Relaxed structures: ZnAl2O4

In ZnAl2O4, one O atom in 16 was replaced by P, S or Se. All runs used one cell of 28 atoms, in which the atoms and the lattice relaxed.

ZnAl2O4 (Fd-3m), relaxed in r2SCAN+D4:
{"group": "Fd-3m", "origin": 2, "cell": {"a": 8.058}, "sites": [["Al", "16c", 0, 0, 0], ["O", "32e", 0.0141, 0.0141, 0.2359], ["Zn", "8b", 0.125, 0.125, 0.625]]}

ZnAl2O4 (started in Fd-3m), relaxed in HISS:
{"group": "I4_1/amd", "origin": 2, "cell": {"a": 5.686, "c": 8.043}, "sites": [["Al", "8c", 0, 0, 0], ["O", "16h", 0, 0.0284, 0.7642], ["Zn", "4b", 0, 0.25, 0.375]]}

P substituting for O in ZnAl2O4 (Fd-3m), 1 in 16, relaxed in r2SCAN:
28
Lattice="4.0907 0.0099 4.0907 4.105 0 -4.105 0.0098 8.2941 0.0098" pbc="T T T"
O 3.243 0.964 -3.147
O 2.988 5.286 -2.887
Al 3.118 7.297 -2.932
Zn 2.063 2.093 -2.042
O 5.224 1.256 -1.136
O 1.218 5.286 -1.117
O 3.029 7.153 -1.076
Al 5.102 3.113 -1.019
Al 3.084 5.1 -1.021
Al 1.173 7.297 -0.987
O 0.958 0.964 -0.862
O 3.193 3.198 -0.912
O 4.955 4.982 -0.896
Zn 4.16 0.059 0.055
O 5.024 3.247 0.919
O 3.209 4.982 0.85
O 0.876 7.389 0.876
Al 1.048 1.103 1.048
Al 3.086 3.113 0.997
Al 5.145 5.184 1.04
O 2.969 1.256 1.119
O 1.146 3.043 1.146
O 5.287 7.15 1.182
Zn 1.778 5.875 1.778
O 2.96 3.049 2.96
P 2.958 7.23 2.958
Al 3.104 1.2 3.104
Zn 4.079 4.211 4.079

P substituting for O in ZnAl2O4 (Fd-3m), 1 in 16, relaxed in PBEsol:
28
Lattice="4.0955 0.0141 4.0955 4.108 0 -4.108 0.0141 8.3014 0.0141" pbc="T T T"
O 3.246 0.964 -3.144
O 2.991 5.293 -2.894
Al 3.124 7.305 -2.932
Zn 2.066 2.096 -2.042
O 5.231 1.253 -1.129
O 1.214 5.293 -1.117
O 3.037 7.157 -1.071
Al 5.109 3.117 -1.016
Al 3.086 5.108 -1.022
Al 1.176 7.305 -0.984
O 0.964 0.964 -0.862
O 3.195 3.2 -0.913
O 4.961 4.991 -0.896
Zn 4.162 0.061 0.054
O 5.032 3.253 0.924
O 3.212 4.991 0.853
O 0.886 7.394 0.886
Al 3.091 3.117 1.001
Al 5.15 5.197 1.042
Al 1.055 1.098 1.055
O 2.979 1.253 1.123
O 1.149 3.045 1.149
O 5.289 7.163 1.181
Zn 1.784 5.879 1.784
O 2.967 3.059 2.967
P 2.962 7.239 2.962
Al 3.113 1.205 3.113
Zn 4.089 4.221 4.089

P substituting for O in ZnAl2O4 (Fd-3m), 1 in 16, relaxed in r2SCAN+D4:
28
Lattice="4.0794 0.0094 4.0794 4.0943 0 -4.0943 0.0093 8.2704 0.0093" pbc="T T T"
O 3.233 0.961 -3.138
O 2.981 5.271 -2.88
Al 3.109 7.277 -2.925
Zn 2.057 2.087 -2.037
O 5.21 1.251 -1.132
O 1.215 5.271 -1.113
O 3.022 7.132 -1.072
Al 5.089 3.104 -1.016
Al 3.076 5.087 -1.018
Al 1.169 7.277 -0.985
O 0.956 0.961 -0.861
O 3.184 3.189 -0.91
O 4.943 4.969 -0.893
Zn 4.149 0.059 0.055
O 3.202 4.969 0.849
O 5.012 3.237 0.917
O 0.875 7.369 0.875
Al 1.046 1.098 1.046
Al 3.078 3.104 0.995
Al 5.131 5.17 1.037
O 2.962 1.251 1.115
O 1.142 3.035 1.142
O 5.271 7.13 1.177
Zn 1.768 5.855 1.768
P 2.948 7.206 2.948
O 2.952 3.041 2.952
Al 3.095 1.195 3.095
Zn 4.067 4.199 4.067

P substituting for O in ZnAl2O4 (Fd-3m), 1 in 16, relaxed in HSE06:
28
Lattice="4.1083 0.0065 4.1083 4.0844 0 -4.0844 0.0064 8.3046 0.0064" pbc="T T T"
O 3.223 0.959 -3.136
O 2.977 5.295 -2.871
Al 3.122 7.301 -2.913
Zn 2.051 2.1 -2.034
O 5.213 1.26 -1.113
O 1.213 5.295 -1.108
O 3.018 7.159 -1.066
Al 5.093 3.116 -0.998
Al 3.078 5.101 -1.007
Al 1.171 7.301 -0.963
O 0.949 0.959 -0.862
O 3.187 3.204 -0.897
O 4.949 4.985 -0.874
Zn 4.156 0.056 0.071
O 5.024 3.254 0.94
O 3.211 4.985 0.865
O 0.887 7.415 0.887
Al 3.087 3.116 1.009
Al 1.051 1.102 1.051
O 2.972 1.26 1.128
O 1.15 3.042 1.15
Al 5.147 5.187 1.063
O 5.283 7.153 1.198
Zn 1.777 5.888 1.777
O 2.968 3.047 2.968
P 2.967 7.241 2.967
Al 3.109 1.2 3.109
Zn 4.092 4.2 4.092

S substituting for O in ZnAl2O4 (Fd-3m), 1 in 16, relaxed in r2SCAN:
28
Lattice="4.0944 -0.0096 4.0944 4.1072 0 -4.1072 -0.0096 8.2051 -0.0096" pbc="T T T"
O 3.223 0.948 -3.18
Al 3.091 7.206 -2.973
O 2.986 5.228 -2.901
Zn 2.053 2.065 -2.055
O 5.235 1.21 -1.142
O 1.206 5.228 -1.122
O 3.012 7.075 -1.095
Al 5.101 3.073 -1.027
Al 3.081 5.065 -1.026
Al 1.134 7.206 -1.016
O 0.927 0.948 -0.884
O 3.191 3.159 -0.916
O 4.963 4.948 -0.905
Zn 4.174 0.027 0.066
O 5.015 3.2 0.908
O 3.203 4.948 0.856
O 0.863 7.328 0.863
Al 1.037 1.062 1.037
Al 3.08 3.073 0.994
Al 5.142 5.123 1.035
O 2.965 1.21 1.128
O 1.143 2.996 1.143
O 5.292 7.055 1.185
Zn 1.756 5.851 1.756
O 2.951 3.01 2.951
S 2.99 7.128 2.99
Al 3.085 1.162 3.085
Zn 4.084 4.131 4.084

S substituting for O in ZnAl2O4 (Fd-3m), 1 in 16, relaxed in PBEsol:
28
Lattice="4.0995 -0.0072 4.0995 4.111 0 -4.111 -0.0072 8.2132 -0.0072" pbc="T T T"
O 3.226 0.949 -3.179
Al 3.096 7.214 -2.975
O 2.988 5.233 -2.909
Zn 2.055 2.067 -2.056
O 5.241 1.207 -1.138
O 1.202 5.233 -1.123
O 3.019 7.081 -1.092
Al 5.108 3.076 -1.026
Al 3.083 5.072 -1.028
Al 1.136 7.214 -1.015
O 0.932 0.949 -0.885
O 3.193 3.161 -0.918
O 4.97 4.957 -0.906
Zn 4.177 0.029 0.066
O 5.023 3.204 0.912
O 3.205 4.957 0.859
O 0.869 7.333 0.869
Al 1.042 1.061 1.042
Al 3.084 3.076 0.997
Al 5.147 5.133 1.036
O 2.973 1.207 1.13
O 1.144 2.999 1.144
O 5.295 7.068 1.184
Zn 1.762 5.859 1.762
O 2.958 3.019 2.958
S 2.994 7.136 2.994
Al 3.093 1.164 3.093
Zn 4.093 4.139 4.093

S substituting for O in ZnAl2O4 (Fd-3m), 1 in 16, relaxed in r2SCAN+D4:
28
Lattice="4.0831 -0.0101 4.0831 4.0967 0 -4.0967 -0.0101 8.1825 -0.0101" pbc="T T T"
O 3.213 0.946 -3.172
Al 3.083 7.187 -2.966
O 2.979 5.214 -2.895
Zn 2.047 2.059 -2.05
O 5.22 1.205 -1.139
O 1.202 5.214 -1.118
O 3.005 7.056 -1.091
Al 5.088 3.064 -1.025
Al 3.073 5.052 -1.023
Al 1.13 7.187 -1.014
O 0.925 0.946 -0.883
O 3.182 3.15 -0.915
O 4.951 4.935 -0.902
Zn 4.163 0.027 0.066
O 5.003 3.19 0.906
O 3.195 4.935 0.854
O 0.861 7.309 0.861
Al 1.034 1.059 1.034
Al 3.072 3.064 0.991
Al 5.128 5.109 1.031
O 2.957 1.205 1.123
O 1.139 2.989 1.139
O 5.277 7.036 1.18
Zn 1.746 5.831 1.746
O 2.942 3.003 2.942
S 2.979 7.105 2.979
Al 3.077 1.157 3.077
Zn 4.072 4.119 4.072

S substituting for O in ZnAl2O4 (Fd-3m), 1 in 16, relaxed in HISS:
28
Lattice="4.0766 -0.0062 4.0766 4.0864 0 -4.0864 -0.0062 8.1699 -0.0062" pbc="T T T"
O 3.207 0.944 -3.164
Al 3.079 7.174 -2.952
O 2.973 5.206 -2.885
Zn 2.044 2.057 -2.042
O 5.21 1.207 -1.135
O 1.202 5.206 -1.113
O 2.999 7.045 -1.087
Al 5.077 3.061 -1.02
Al 3.068 5.043 -1.019
Al 1.134 7.174 -1.008
O 0.923 0.944 -0.879
O 3.178 3.148 -0.909
O 4.94 4.927 -0.898
Zn 4.152 0.027 0.066
O 4.993 3.188 0.906
O 3.188 4.927 0.854
O 0.863 7.296 0.863
Al 1.033 1.058 1.033
Al 3.066 3.061 0.99
Al 5.12 5.103 1.033
O 2.952 1.207 1.124
O 1.138 2.984 1.138
O 5.271 7.027 1.184
Zn 1.756 5.832 1.756
O 2.937 2.998 2.937
S 2.986 7.106 2.986
Al 3.072 1.162 3.072
Zn 4.063 4.112 4.063

S substituting for O in ZnAl2O4 (Fd-3m), 1 in 16, relaxed in HSE06:
28
Lattice="4.0961 -0.0069 4.0961 4.1066 0 -4.1066 -0.0069 8.208 -0.0069" pbc="T T T"
O 3.224 0.947 -3.181
Al 3.093 7.207 -2.968
O 2.987 5.231 -2.898
Zn 2.055 2.066 -2.052
O 5.236 1.213 -1.142
O 1.208 5.231 -1.12
O 3.013 7.077 -1.094
Al 5.102 3.075 -1.026
Al 3.083 5.067 -1.024
Al 1.138 7.207 -1.014
O 0.926 0.947 -0.883
O 3.194 3.163 -0.913
O 4.964 4.95 -0.901
Zn 4.173 0.027 0.066
O 5.016 3.204 0.91
O 3.206 4.95 0.858
O 0.865 7.332 0.865
Al 1.037 1.063 1.037
Al 3.081 3.075 0.995
Al 5.145 5.127 1.038
O 2.965 1.213 1.13
O 1.144 2.998 1.144
O 5.296 7.058 1.19
Zn 1.761 5.856 1.761
O 2.95 3.011 2.95
S 2.998 7.138 2.998
Al 3.086 1.166 3.086
Zn 4.083 4.132 4.083

Se substituting for O in ZnAl2O4 (Fd-3m), 1 in 16, relaxed in r2SCAN:
28
Lattice="4.1114 -0.0093 4.1114 4.1251 0 -4.1251 -0.0093 8.2434 -0.0093" pbc="T T T"
O 3.245 0.966 -3.189
Al 3.114 7.254 -2.959
O 3.01 5.247 -2.894
Zn 2.065 2.081 -2.06
O 5.256 1.236 -1.145
O 1.231 5.247 -1.115
O 3.038 7.117 -1.087
Al 5.118 3.088 -1.027
Al 3.099 5.072 -1.026
Al 1.166 7.254 -1.011
O 0.936 0.966 -0.88
O 3.208 3.166 -0.917
O 4.975 4.956 -0.906
Zn 4.208 0.033 0.083
O 3.219 4.956 0.85
O 5.042 3.22 0.917
O 0.856 7.371 0.856
Al 1.046 1.08 1.046
Al 3.098 3.088 0.993
Al 5.171 5.148 1.046
O 2.98 1.236 1.131
O 1.15 3.024 1.15
O 5.334 7.09 1.209
Zn 1.671 5.784 1.671
O 2.963 3.035 2.963
Se 2.953 7.117 2.953
Al 3.106 1.197 3.106
Zn 4.092 4.155 4.092

Se substituting for O in ZnAl2O4 (Fd-3m), 1 in 16, relaxed in PBEsol:
28
Lattice="4.1164 -0.0062 4.1164 4.1287 0 -4.1287 -0.0062 8.2497 -0.0062" pbc="T T T"
O 3.249 0.967 -3.187
Al 3.119 7.26 -2.961
O 3.012 5.251 -2.901
Zn 2.067 2.083 -2.061
O 5.263 1.233 -1.139
O 1.228 5.251 -1.117
O 3.046 7.121 -1.083
Al 5.126 3.091 -1.025
Al 3.101 5.079 -1.027
Al 1.167 7.26 -1.01
O 0.942 0.967 -0.88
O 3.209 3.167 -0.919
O 4.982 4.965 -0.907
Zn 4.21 0.035 0.081
O 5.05 3.225 0.921
O 3.222 4.965 0.853
O 0.863 7.374 0.863
Al 3.103 3.091 0.997
Al 5.176 5.159 1.047
Al 1.053 1.078 1.053
O 2.989 1.233 1.134
O 1.153 3.026 1.153
O 5.337 7.103 1.208
Zn 1.673 5.788 1.673
O 2.97 3.044 2.97
Se 2.956 7.122 2.956
Al 3.115 1.199 3.115
Zn 4.102 4.165 4.102

Se substituting for O in ZnAl2O4 (Fd-3m), 1 in 16, relaxed in r2SCAN+D4:
28
Lattice="4.1 -0.0098 4.1 4.1143 0 -4.1143 -0.0098 8.2197 -0.0098" pbc="T T T"
O 3.236 0.964 -3.18
Al 3.105 7.234 -2.952
O 3.003 5.232 -2.887
Zn 2.059 2.075 -2.055
O 5.241 1.23 -1.142
O 1.227 5.232 -1.111
O 3.031 7.097 -1.083
Al 5.105 3.079 -1.024
Al 3.092 5.059 -1.023
Al 1.162 7.234 -1.009
O 0.934 0.964 -0.879
O 3.199 3.156 -0.916
O 4.963 4.943 -0.902
Zn 4.197 0.033 0.083
O 3.212 4.943 0.849
O 5.029 3.21 0.915
O 0.854 7.351 0.854
Al 1.044 1.077 1.044
Al 3.09 3.079 0.991
Al 5.157 5.134 1.043
O 2.973 1.23 1.126
O 1.146 3.017 1.146
O 5.319 7.071 1.205
Zn 1.66 5.762 1.66
Se 2.942 7.092 2.942
O 2.954 3.027 2.954
Al 3.097 1.191 3.097
Zn 4.08 4.143 4.08

Se substituting for O in ZnAl2O4 (Fd-3m), 1 in 16, relaxed in HISS:
28
Lattice="4.0937 -0.0051 4.0937 4.1036 0 -4.1036 -0.0051 8.2084 -0.0051" pbc="T T T"
O 3.229 0.962 -3.172
O 2.997 5.224 -2.877
Al 3.101 7.222 -2.937
Zn 2.057 2.073 -2.047
O 5.23 1.233 -1.137
O 1.227 5.224 -1.106
O 3.025 7.087 -1.078
Al 5.094 3.076 -1.02
Al 3.086 5.05 -1.018
Al 1.167 7.222 -1.002
O 0.932 0.962 -0.875
O 3.194 3.155 -0.909
O 4.952 4.935 -0.898
Zn 4.185 0.034 0.082
O 3.205 4.935 0.849
O 5.019 3.21 0.916
O 0.857 7.338 0.857
Al 1.042 1.077 1.042
Al 3.084 3.076 0.99
Al 5.149 5.129 1.046
O 2.967 1.233 1.127
O 1.145 3.012 1.145
O 5.313 7.063 1.21
Zn 1.676 5.769 1.676
O 2.949 3.022 2.949
Se 2.951 7.097 2.951
Al 3.092 1.197 3.092
Zn 4.071 4.136 4.071

Se substituting for O in ZnAl2O4 (Fd-3m), 1 in 16, relaxed in HSE06:
28
Lattice="4.1133 -0.0058 4.1133 4.1239 0 -4.1239 -0.0058 8.2462 -0.0058" pbc="T T T"
O 3.246 0.965 -3.189
Al 3.116 7.255 -2.953
O 3.011 5.249 -2.89
Zn 2.067 2.082 -2.057
O 5.257 1.239 -1.144
O 1.234 5.249 -1.112
O 3.039 7.119 -1.085
Al 5.119 3.091 -1.025
Al 3.102 5.074 -1.022
Al 1.171 7.255 -1.008
O 0.935 0.965 -0.878
O 3.211 3.171 -0.913
O 4.977 4.958 -0.901
Zn 4.206 0.033 0.082
O 5.043 3.226 0.919
O 3.223 4.958 0.853
O 0.86 7.374 0.86
Al 1.047 1.082 1.047
Al 3.099 3.091 0.995
O 2.98 1.239 1.133
Al 5.175 5.153 1.051
O 1.152 3.027 1.152
O 5.339 7.093 1.215
Zn 1.678 5.791 1.678
O 2.962 3.036 2.962
Se 2.962 7.126 2.962
Al 3.106 1.201 3.106
Zn 4.09 4.157 4.09
